Relaxed structures: IrB3

One point defect at a time was put into IrB3: B vacancy (6-fold site); B vacancy (4-fold site); Ir vacancy. The perfect cell has 32 atoms. Its lattice was held, and the atoms relaxed.

IrB3 (P63/mmc), relaxed in r2SCAN+D3(BJ)+SOC:
{"group": "P6_3/mmc", "cell": {"a": 2.92, "c": 9.157}, "sites": [["B", "2b", 0, 0, 0.25], ["B", "4f", "1/3", "2/3", 0.1634], ["Ir", "2a", 0, 0, 0]]}

A neutral B vacancy (6-fold site) in IrB3 (P63/mmc), 32-atom cell, relaxed in r2SCAN:
{"group": "P-6m2", "cell": {"a": 5.858, "c": 9.184}, "sites": [["B", "1b", 0, 0, 0.5], ["B", "2h", "1/3", "2/3", 0.4139], ["B", "2i", "2/3", "1/3", 0.0857], ["B", "3j", 0.504, 0.008, 0], ["B", "3k", 0.5012, 0.0024, 0.5], ["B", "6n", 0.1651, 0.3301, 0.0899], ["B", "6n", 0.3347, 0.1673, 0.4142], ["Ir", "2g", 0, 0, 0.2385], ["Ir", "6n", 0.002, 0.501, 0.2489]]}

A neutral B vacancy (6-fold site) in IrB3 (P63/mmc), 32-atom cell, relaxed in PBEsol:
{"group": "P-6m2", "cell": {"a": 5.818, "c": 9.205}, "sites": [["B", "1b", 0, 0, 0.5], ["B", "2h", "1/3", "2/3", 0.4139], ["B", "2i", "2/3", "1/3", 0.0858], ["B", "3j", 0.5037, 0.0074, 0], ["B", "3k", 0.5009, 0.0019, 0.5], ["B", "6n", 0.1651, 0.3302, 0.0899], ["B", "6n", 0.3343, 0.1672, 0.414], ["Ir", "2g", 0, 0, 0.2395], ["Ir", "6n", 0.0016, 0.5008, 0.2491]]}

A neutral B vacancy (6-fold site) in IrB3 (P63/mmc), 32-atom cell, relaxed in r2SCAN+D3(BJ)+SOC:
{"group": "P-6m2", "cell": {"a": 5.839, "c": 9.157}, "sites": [["B", "1b", 0, 0, 0.5], ["B", "2h", "1/3", "2/3", 0.4137], ["B", "2i", "2/3", "1/3", 0.0859], ["B", "3j", 0.5038, 0.0076, 0], ["B", "3k", 0.5013, 0.0025, 0.5], ["B", "6n", 0.1651, 0.3301, 0.0899], ["B", "6n", 0.3344, 0.1672, 0.414], ["Ir", "2g", 0, 0, 0.2389], ["Ir", "6n", 0.0021, 0.5011, 0.249]]}

A neutral B vacancy (4-fold site) in IrB3 (P63/mmc), 32-atom cell, relaxed in r2SCAN:
{"group": "P-6m2", "cell": {"a": 5.858, "c": 9.184}, "sites": [["B", "1a", 0, 0, 0], ["B", "1c", "1/3", "2/3", 0], ["B", "1d", "1/3", "2/3", 0.5], ["B", "2i", "2/3", "1/3", 0.4114], ["B", "3j", 0.3331, 0.1666, 0], ["B", "3k", 0.3301, 0.1651, 0.5], ["B", "6n", 0.1663, 0.3326, 0.4127], ["B", "6n", 0.5014, 0.0027, 0.087], ["Ir", "2h", "1/3", "2/3", 0.2484], ["Ir", "6n", 0.3354, 0.1677, 0.2517]]}

A neutral B vacancy (4-fold site) in IrB3 (P63/mmc), 32-atom cell, relaxed in PBEsol:
{"group": "P3m1", "cell": {"a": 5.818, "c": 9.205}, "sites": [["B", "1a", 0, 0, 0.2527], ["B", "1b", "1/3", "2/3", 0.2528], ["B", "1b", "1/3", "2/3", 0.7528], ["B", "1c", "2/3", "1/3", 0.6644], ["B", "1c", "2/3", "1/3", 0.8412], ["B", "3d", 0.1665, 0.3329, 0.6656], ["B", "3d", 0.1665, 0.3329, 0.84], ["B", "3d", 0.3309, 0.1655, 0.7528], ["B", "3d", 0.3355, 0.1677, 0.2528], ["B", "3d", 0.5013, 0.0025, 0.3398], ["B", "3d", 0.5013, 0.0026, 0.1657], ["Ir", "1b", "1/3", "2/3", 0.0041], ["Ir", "1b", "1/3", "2/3", 0.5014], ["Ir", "3d", 0.3336, 0.1668, 0.5035], ["Ir", "3d", 0.3336, 0.1668, 0.0021]]}

A neutral B vacancy (4-fold site) in IrB3 (P63/mmc), 32-atom cell, relaxed in r2SCAN+D3(BJ)+SOC:
{"group": "P-6m2", "cell": {"a": 5.839, "c": 9.157}, "sites": [["B", "1a", 0, 0, 0], ["B", "1c", "1/3", "2/3", 0], ["B", "1d", "1/3", "2/3", 0.5], ["B", "2i", "2/3", "1/3", 0.4113], ["B", "3j", 0.3336, 0.1668, 0], ["B", "3k", 0.3301, 0.1651, 0.5], ["B", "6n", 0.1663, 0.3327, 0.4126], ["B", "6n", 0.5013, 0.0026, 0.087], ["Ir", "2h", "1/3", "2/3", 0.2482], ["Ir", "6n", 0.3349, 0.1675, 0.2516]]}

A neutral Ir vacancy in IrB3 (P63/mmc), 32-atom cell, relaxed in r2SCAN:
{"group": "P-3m1", "cell": {"a": 5.858, "c": 9.184}, "sites": [["B", "2c", 0, 0, 0.2425], ["B", "2d", "1/3", "2/3", 0.665], ["B", "2d", "1/3", "2/3", 0.8391], ["B", "6i", 0.0042, 0.5021, 0.2478], ["B", "6i", 0.1648, 0.3297, 0.1622], ["B", "6i", 0.1662, 0.3324, 0.3348], ["Ir", "1b", 0, 0, 0.5], ["Ir", "3e", 0, 0.5, 0], ["Ir", "3f", 0, 0.5, 0.5]]}

A neutral Ir vacancy in IrB3 (P63/mmc), 32-atom cell, relaxed in PBEsol:
{"group": "P-3m1", "cell": {"a": 5.818, "c": 9.205}, "sites": [["B", "2c", 0, 0, 0.2441], ["B", "2d", "1/3", "2/3", 0.6652], ["B", "2d", "1/3", "2/3", 0.8392], ["B", "6i", 0.0038, 0.5019, 0.2475], ["B", "6i", 0.1643, 0.3287, 0.1618], ["B", "6i", 0.1664, 0.3327, 0.3347], ["Ir", "1b", 0, 0, 0.5], ["Ir", "3e", 0, 0.5, 0], ["Ir", "3f", 0, 0.5, 0.5]]}

A neutral Ir vacancy in IrB3 (P63/mmc), 32-atom cell, relaxed in r2SCAN+D3(BJ)+SOC:
{"group": "P-3m1", "cell": {"a": 5.839, "c": 9.157}, "sites": [["B", "2c", 0, 0, 0.2421], ["B", "2d", "1/3", "2/3", 0.6648], ["B", "2d", "1/3", "2/3", 0.8391], ["B", "6i", 0.0042, 0.5021, 0.2478], ["B", "6i", 0.1645, 0.3291, 0.1619], ["B", "6i", 0.1662, 0.3323, 0.3349], ["Ir", "1b", 0, 0, 0.5], ["Ir", "3e", 0, 0.5, 0], ["Ir", "3f", 0, 0.5, 0.5]]}
